Relaxed structures: TaPtTe4

In TaPtTe4, every Ta atom was replaced by V, Nb or W. Each began in the structure of TaPtTe4, and the atoms and the lattice relaxed within its symmetry.

TaPtTe4 (P2/m), unstable to distortion according to a learned potential, relaxed in rev-vdW-DF2 (VASP):
{"group": "P2/m", "cell": {"a": 6.022, "b": 3.88, "c": 6.979, "beta": 90.87}, "sites": [["Pt", "1a", 0, 0, 0], ["Ta", "1f", 0, 0.5, 0.5], ["Te", "2m", 0.27, 0, 0.3295], ["Te", "2n", 0.2489, 0.5, 0.838]]}

VPtTe4 (P2/m), spin-polarized, relaxed in rev-vdW-DF2 (VASP):
{"group": "P2/m", "cell": {"a": 5.824, "b": 3.868, "c": 6.878, "beta": 90.91}, "sites": [["Pt", "1a", 0, 0, 0], ["Te", "2m", 0.2657, 0, 0.3351], ["Te", "2n", 0.2524, 0.5, 0.8337], ["V", "1f", 0, 0.5, 0.5]]}

NbPtTe4 (P2/m), unstable to distortion according to a learned potential, relaxed in rev-vdW-DF2 (VASP):
{"group": "P2/m", "cell": {"a": 5.942, "b": 3.869, "c": 7.016, "beta": 90.82}, "sites": [["Nb", "1f", 0, 0.5, 0.5], ["Pt", "1a", 0, 0, 0], ["Te", "2m", 0.2731, 0, 0.3267], ["Te", "2n", 0.2515, 0.5, 0.8378]]}

VPtTe4 (P2/m), held on the lattice of TaPtTe4, spin-polarized, relaxed in rev-vdW-DF2 (VASP):
{"group": "P2/m", "cell": {"a": 6.022, "b": 3.88, "c": 6.979, "beta": 90.87}, "sites": [["Pt", "1a", 0, 0, 0], ["Te", "2m", 0.2557, 0, 0.3321], ["Te", "2n", 0.2439, 0.5, 0.8336], ["V", "1f", 0, 0.5, 0.5]]}
